Relaxed structures: MgCdTe2

Films of MgCdTe2 with (11-20) faces were cut to different thicknesses. Each has the bulk's composition, and bare surfaces. Indices refer to the conventional cell of the ordered crystal (R3m). On the cubic axes of the simpler crystal in which Mg and Cd aren't told apart, (11-20) is of the type {110}. The in-plane lattice was held at the bulk's, and all atoms relaxed.

MgCdTe2 (R3m), relaxed in HSE06:
{"group": "R3m", "cell": {"a": 4.61, "c": 45.068}, "sites": [["Cd", "3a", 0, 0, 0.5004], ["Cd", "3a", 0, 0, 0.7492], ["Mg", "3a", 0, 0, 0.2508], ["Mg", "3a", 0, 0, 0.9997], ["Te", "3a", 0, 0, 0.1887], ["Te", "3a", 0, 0, 0.4375], ["Te", "3a", 0, 0, 0.6862], ["Te", "3a", 0, 0, 0.9375]]}

The (11-20) surface of MgCdTe2 (R3m), 4.6 Å film, relaxed in HSE06:
16
Lattice="15.2562 0.002 0 -1.3937 7.8612 0 0 0 15.2878" pbc="T T F"
Te 7.756 5.683 6.239
Te 3.572 7.597 6.225
Te 0.774 1.656 6.29
Te 11.892 3.679 6.319
Cd 3.364 1.744 7.304
Mg 14.443 3.636 7.33
Mg 10.28 5.654 7.322
Cd 6.139 7.701 7.291
Mg 10.977 1.724 7.966
Cd 6.836 3.771 7.997
Cd 2.667 5.674 7.984
Mg 13.746 7.566 7.958
Te 8.453 1.752 9.049
Te 0.077 5.587 8.998
Te 11.195 7.609 8.968
Te 4.269 3.667 9.062

The (11-20) surface of MgCdTe2 (R3m), 4.6 Å film, relaxed in PBEsol:
16
Lattice="15.1326 -0.0001 0 -1.3835 7.8036 0 0 0 15.2878" pbc="T T F"
Te 7.681 5.674 6.241
Te 3.541 7.537 6.234
Te 0.784 1.624 6.26
Te 11.804 3.671 6.291
Cd 3.335 1.723 7.315
Cd 6.076 7.663 7.319
Mg 14.333 3.572 7.36
Mg 10.187 5.603 7.371
Mg 10.879 1.701 7.917
Mg 13.641 7.473 7.928
Cd 6.768 3.762 7.969
Cd 2.643 5.625 7.973
Te 8.373 1.773 9.046
Te 0.093 5.525 9.028
Te 11.112 7.572 8.997
Te 4.233 3.636 9.054

The (11-20) surface of MgCdTe2 (R3m), 4.6 Å film, relaxed in r2SCAN:
16
Lattice="15.2599 0.0044 0 -1.3928 7.8563 0 0 0 15.2878" pbc="T T F"
Te 7.752 5.68 6.231
Te 3.577 7.606 6.215
Te 0.784 1.664 6.293
Te 11.896 3.671 6.324
Cd 3.37 1.747 7.32
Mg 14.449 3.638 7.334
Mg 10.275 5.64 7.326
Cd 6.135 7.69 7.303
Mg 10.971 1.712 7.962
Cd 6.832 3.762 7.985
Cd 2.674 5.675 7.968
Mg 13.752 7.567 7.953
Te 0.088 5.592 8.995
Te 11.199 7.6 8.964
Te 8.449 1.752 9.057
Te 4.274 3.677 9.073

The (11-20) surface of MgCdTe2 (R3m), 6.9 Å film, relaxed in HSE06:
24
Lattice="15.2562 0.002 0 -1.3937 7.8612 0 0 0 17.5756" pbc="T T F"
Te 7.67 5.413 6.286
Te 3.456 7.371 6.285
Te 0.649 1.487 6.359
Te 11.798 3.466 6.368
Mg 14.448 3.722 6.942
Mg 10.311 5.682 6.927
Cd 6.138 7.627 6.932
Cd 3.341 1.735 6.956
Mg 0.073 0.215 8.788
Te 8.443 1.655 8.788
Mg 11.217 2.186 8.788
Te 4.268 3.638 8.788
Cd 7.098 4.196 8.788
Te 0.044 5.59 8.788
Cd 2.876 6.154 8.788
Te 11.154 7.542 8.788
Cd 3.341 1.735 10.62
Mg 14.448 3.722 10.633
Mg 10.311 5.682 10.649
Cd 6.138 7.627 10.644
Te 0.649 1.487 11.217
Te 11.798 3.466 11.208
Te 7.67 5.413 11.29
Te 3.456 7.371 11.29

The (11-20) surface of MgCdTe2 (R3m), 6.9 Å film, relaxed in PBEsol:
24
Lattice="15.1326 -0.0001 0 -1.3835 7.8036 0 0 0 17.5756" pbc="T T F"
Te 0.661 1.463 6.346
Te 7.575 5.361 6.293
Te 3.422 7.315 6.3
Te 11.694 3.421 6.35
Cd 3.317 1.713 7.016
Mg 14.337 3.688 6.962
Mg 10.214 5.629 6.951
Cd 6.073 7.557 6.992
Mg 0.096 0.238 8.788
Te 8.368 1.662 8.788
Mg 11.137 2.189 8.788
Te 4.242 3.637 8.788
Cd 7.044 4.184 8.788
Te 0.067 5.564 8.788
Cd 2.865 6.131 8.788
Te 11.074 7.497 8.788
Cd 3.317 1.713 10.56
Mg 14.337 3.688 10.614
Mg 10.214 5.629 10.624
Cd 6.073 7.557 10.583
Te 0.661 1.463 11.23
Te 11.694 3.421 11.226
Te 7.575 5.361 11.283
Te 3.422 7.315 11.276

The (11-20) surface of MgCdTe2 (R3m), 6.9 Å film, relaxed in r2SCAN:
24
Lattice="15.2599 0.0044 0 -1.3928 7.8563 0 0 0 17.5756" pbc="T T F"
Te 7.668 5.412 6.277
Te 3.456 7.368 6.279
Te 0.653 1.482 6.359
Te 11.804 3.466 6.365
Mg 14.456 3.722 6.939
Mg 10.312 5.678 6.922
Cd 3.339 1.727 6.984
Cd 6.131 7.614 6.957
Mg 0.073 0.208 8.788
Te 8.443 1.667 8.788
Mg 11.221 2.185 8.788
Te 4.277 3.651 8.788
Cd 7.105 4.215 8.788
Te 0.052 5.584 8.788
Cd 2.883 6.168 8.788
Te 11.155 7.535 8.788
Cd 3.339 1.727 10.592
Mg 14.456 3.722 10.637
Cd 6.131 7.614 10.619
Mg 10.312 5.678 10.653
Te 0.653 1.482 11.217
Te 11.804 3.466 11.21
Te 7.668 5.412 11.299
Te 3.456 7.368 11.296

The (11-20) surface of MgCdTe2 (R3m), 9.2 Å film, relaxed in HSE06:
32
Lattice="15.2562 0.002 0 -1.3937 7.8612 0 0 0 19.8634" pbc="T T F"
Te 7.679 5.439 6.217
Te 3.469 7.391 6.215
Te 0.65 1.487 6.307
Te 11.798 3.471 6.322
Cd 6.114 7.577 7.045
Cd 3.311 1.671 7.063
Mg 14.411 3.641 7.093
Mg 10.272 5.604 7.085
Mg 0.047 0.131 8.637
Mg 11.173 2.093 8.627
Cd 7.021 4.075 8.572
Cd 2.826 6.045 8.59
Te 8.418 1.602 8.879
Te 4.227 3.575 8.873
Te 0.018 5.538 8.885
Te 11.142 7.496 8.887
Te 0.715 1.608 10.978
Te 11.839 3.565 10.976
Te 7.721 5.532 10.984
Te 3.53 7.505 10.99
Mg -0.65 4.062 11.227
Mg 10.476 6.023 11.237
Cd 7.718 0.144 11.291
Cd 3.522 2.115 11.274
Mg 10.969 1.674 12.778
Cd 6.81 3.646 12.819
Cd 2.614 5.601 12.801
Mg 13.714 7.571 12.771
Te 11.101 7.401 13.542
Te 8.376 1.509 13.647
Te 4.166 3.461 13.648
Te -0.047 5.418 13.557

The (11-20) surface of MgCdTe2 (R3m), 9.2 Å film, relaxed in PBEsol:
32
Lattice="15.1326 -0.0001 0 -1.3835 7.8036 0 0 0 19.8634" pbc="T T F"
Te 7.59 5.395 6.236
Te 3.437 7.338 6.243
Te 0.664 1.475 6.289
Te 11.699 3.438 6.302
Cd 3.281 1.645 7.128
Mg 14.293 3.596 7.148
Cd 6.046 7.502 7.12
Mg 10.169 5.535 7.157
Mg 0.067 0.142 8.622
Mg 11.082 2.079 8.608
Cd 6.958 4.052 8.58
Cd 2.815 6.014 8.606
Te 8.337 1.6 8.905
Te 4.194 3.561 8.892
Te 0.041 5.509 8.913
Te 11.061 7.449 8.921
Te 0.733 1.608 10.95
Te 11.753 3.547 10.942
Te 7.645 5.502 10.958
Te 3.503 7.463 10.971
Mg -0.625 4.044 11.242
Cd 7.649 0.15 11.283
Cd 3.507 2.112 11.258
Mg 10.39 5.981 11.255
Mg 10.861 1.633 12.706
Cd 6.738 3.6 12.743
Cd 2.59 5.547 12.736
Mg 13.601 7.498 12.715
Te 8.281 1.493 13.627
Te 4.128 3.436 13.62
Te -0.028 5.377 13.574
Te 11.008 7.34 13.561

The (11-20) surface of MgCdTe2 (R3m), 9.2 Å film, relaxed in r2SCAN:
32
Lattice="15.2599 0.0044 0 -1.3928 7.8563 0 0 0 19.8634" pbc="T T F"
Te 7.674 5.437 6.207
Te 3.47 7.388 6.209
Te 0.658 1.482 6.307
Te 11.803 3.469 6.321
Cd 3.311 1.659 7.093
Mg 14.419 3.641 7.084
Mg 10.269 5.599 7.079
Cd 6.104 7.558 7.074
Mg 0.05 0.13 8.639
Mg 11.178 2.093 8.63
Cd 7.024 4.085 8.571
Cd 2.829 6.054 8.589
Te 8.419 1.609 8.882
Te 4.232 3.584 8.879
Te 0.023 5.533 8.882
Te 11.146 7.49 8.88
Te 0.72 1.605 10.982
Te 11.843 3.562 10.983
Te 7.723 5.538 10.982
Te 3.536 7.512 10.984
Mg -0.647 4.058 11.224
Mg 10.482 6.021 11.234
Cd 7.721 0.157 11.292
Cd 3.526 2.126 11.275
Mg 10.965 1.67 12.784
Cd 6.801 3.63 12.789
Cd 2.615 5.587 12.77
Mg 13.723 7.569 12.78
Te 11.107 7.397 13.543
Te -0.038 5.411 13.557
Te 8.37 1.509 13.656
Te 4.166 3.46 13.655

The (11-20) surface of MgCdTe2 (R3m), 11.4 Å film, relaxed in HSE06:
40
Lattice="15.2562 0.002 0 -1.3937 7.8612 0 0 0 22.1512" pbc="T T F"
Te 7.655 5.38 6.237
Te 3.439 7.331 6.231
Te 0.624 1.436 6.336
Te 11.773 3.422 6.354
Cd 3.3 1.642 7
Mg 14.401 3.622 7.033
Mg 10.263 5.588 7.022
Cd 6.098 7.545 6.976
Mg 0.04 0.125 8.709
Mg 11.175 2.09 8.707
Cd 7.028 4.079 8.653
Cd 2.819 6.043 8.66
Te 8.415 1.592 8.777
Te 4.225 3.567 8.779
Te 0.01 5.528 8.806
Te 11.137 7.487 8.805
Cd 7.69 0.098 11.076
Te 0.678 1.556 11.076
Cd 3.494 2.073 11.076
Te 11.823 3.519 11.076
Mg -0.658 4.037 11.076
Te 7.709 5.479 11.076
Mg 10.471 5.996 11.076
Te 3.495 7.447 11.076
Te 0.01 5.528 13.345
Te 11.137 7.487 13.346
Mg 0.04 0.125 13.442
Te 8.415 1.592 13.374
Mg 11.175 2.09 13.444
Te 4.225 3.567 13.372
Cd 7.028 4.079 13.498
Cd 2.819 6.043 13.491
Mg 14.401 3.622 15.118
Mg 10.263 5.588 15.129
Cd 3.3 1.642 15.151
Cd 6.098 7.545 15.176
Te 0.624 1.436 15.815
Te 11.773 3.422 15.797
Te 7.655 5.38 15.915
Te 3.439 7.331 15.92

The (11-20) surface of MgCdTe2 (R3m), 11.4 Å film, relaxed in PBEsol:
40
Lattice="15.1326 -0.0001 0 -1.3835 7.8036 0 0 0 22.1512" pbc="T T F"
Te 0.641 1.415 6.329
Te 11.666 3.374 6.345
Te 7.553 5.325 6.268
Te 3.406 7.275 6.272
Cd 3.275 1.619 7.078
Mg 14.283 3.575 7.074
Mg 10.156 5.519 7.077
Cd 6.032 7.472 7.061
Mg 0.063 0.138 8.711
Mg 11.085 2.083 8.714
Cd 6.965 4.058 8.682
Cd 2.81 6.011 8.687
Te 8.334 1.592 8.807
Te 4.192 3.554 8.812
Te 0.033 5.496 8.817
Te 11.057 7.441 8.814
Cd 7.623 0.099 11.076
Te 0.688 1.547 11.076
Cd 3.472 2.059 11.076
Te 11.73 3.496 11.076
Mg -0.639 4.018 11.076
Te 7.634 5.445 11.076
Mg 10.389 5.965 11.076
Te 3.467 7.398 11.076
Te 8.334 1.592 13.344
Te 4.192 3.554 13.339
Te 0.033 5.496 13.334
Te 11.057 7.441 13.338
Mg 0.063 0.138 13.44
Mg 11.085 2.083 13.438
Cd 6.965 4.058 13.47
Cd 2.81 6.011 13.464
Cd 3.275 1.619 15.073
Mg 14.283 3.575 15.077
Mg 10.156 5.519 15.074
Cd 6.032 7.472 15.09
Te 0.641 1.415 15.822
Te 11.666 3.374 15.806
Te 7.553 5.325 15.883
Te 3.406 7.275 15.879

The (11-20) surface of MgCdTe2 (R3m), 11.4 Å film, relaxed in r2SCAN:
40
Lattice="15.2599 0.0044 0 -1.3928 7.8563 0 0 0 22.1512" pbc="T T F"
Te 7.651 5.376 6.23
Te 3.439 7.325 6.227
Te 0.63 1.432 6.334
Te 11.779 3.421 6.351
Cd 3.299 1.629 7.029
Mg 14.409 3.621 7.027
Mg 10.26 5.582 7.02
Cd 6.089 7.526 7.006
Mg 0.043 0.123 8.709
Mg 11.179 2.09 8.707
Cd 7.03 4.088 8.654
Cd 2.823 6.05 8.661
Te 8.417 1.599 8.779
Te 4.229 3.574 8.783
Te 0.015 5.523 8.804
Te 11.141 7.482 8.802
Cd 7.691 0.105 11.076
Te 0.68 1.553 11.076
Cd 3.494 2.078 11.076
Te 11.829 3.517 11.076
Mg -0.653 4.035 11.076
Te 7.712 5.483 11.076
Mg 10.477 5.995 11.076
Te 3.497 7.449 11.076
Te 0.015 5.523 13.347
Te 11.141 7.482 13.349
Mg 0.043 0.123 13.443
Te 8.417 1.599 13.372
Mg 11.179 2.09 13.445
Te 4.229 3.574 13.368
Cd 7.03 4.088 13.497
Cd 2.823 6.05 13.49
Cd 3.299 1.629 15.122
Mg 14.409 3.621 15.124
Mg 10.26 5.582 15.131
Cd 6.089 7.526 15.145
Te 0.63 1.432 15.817
Te 11.779 3.421 15.8
Te 7.651 5.376 15.921
Te 3.439 7.325 15.924
